Relaxed structures: GaAl3N4

The Al and Ga atoms of GaAl3N4 were arranged in different patterns on the sites that they share. All patterns used one cell of 16 atoms with 8 of these sites, and the atoms and the lattice relaxed.

GaAl3N4 (Cm), Cm order with 46% unlike pairs, relaxed in PBEsol (VASP):
{"group": "Cm", "cell": {"a": 10.087, "b": 6.258, "c": 7.402, "beta": 132.95}, "sites": [["Al", "2a", 0.3347, 0, 0.1674], ["Al", "2a", 0.4196, 0.5, 0.8326], ["Al", "4b", 0.0847, 0.2508, 0.6657], ["Al", "4b", 0.1685, 0.2495, 0.3334], ["Ga", "2a", 0.3352, 0.5, 0.1662], ["Ga", "2a", 0.4159, 0, 0.832], ["N", "2a", 0.1447, 0, 0.1668], ["N", "2a", 0.145, 0.5, 0.1719], ["N", "2a", 0.2226, 0, 0.833], ["N", "2a", 0.2273, 0.5, 0.8264], ["N", "4b", 0.3949, 0.2539, 0.6629], ["N", "4b", 0.4815, 0.2451, 0.3361]]}

GaAl3N4 (Cc), relaxed in PBEsol (VASP):
{"group": "Cc", "cell": {"a": 6.257, "b": 10.84, "c": 5.933, "beta": 121.81}, "sites": [["Al", "4a", 0.1262, 0.4591, 0.5015], ["Al", "4a", 0.1281, 0.0414, 0.006], ["Al", "4a", 0.378, 0.2078, 0.5041], ["Ga", "4a", 0.3756, 0.2924, 0.0021], ["N", "4a", 0.184, 0.2067, 0.1263], ["N", "4a", 0.1876, 0.2936, 0.616], ["N", "4a", 0.4372, 0.0413, 0.623], ["N", "4a", 0.4391, 0.4618, 0.1288]]}

GaAl3N4 (Cm), Cm order with 42% unlike pairs, relaxed in PBEsol (VASP):
{"group": "Cm", "cell": {"a": 11.449, "b": 3.13, "c": 5.417, "beta": 118.24}, "sites": [["Al", "2a", 0.0026, 0.5, 0.1687], ["Al", "2a", 0.2515, 0, 0.585], ["Al", "2a", 0.2539, 0.5, 0.0859], ["Ga", "2a", 0.0017, 0, 0.6685], ["N", "2a", 0.0628, 0, 0.3897], ["N", "2a", 0.0658, 0.5, 0.9044], ["N", "2a", 0.3081, 0.5, 0.475], ["N", "2a", 0.3132, 0, 0.9786]]}
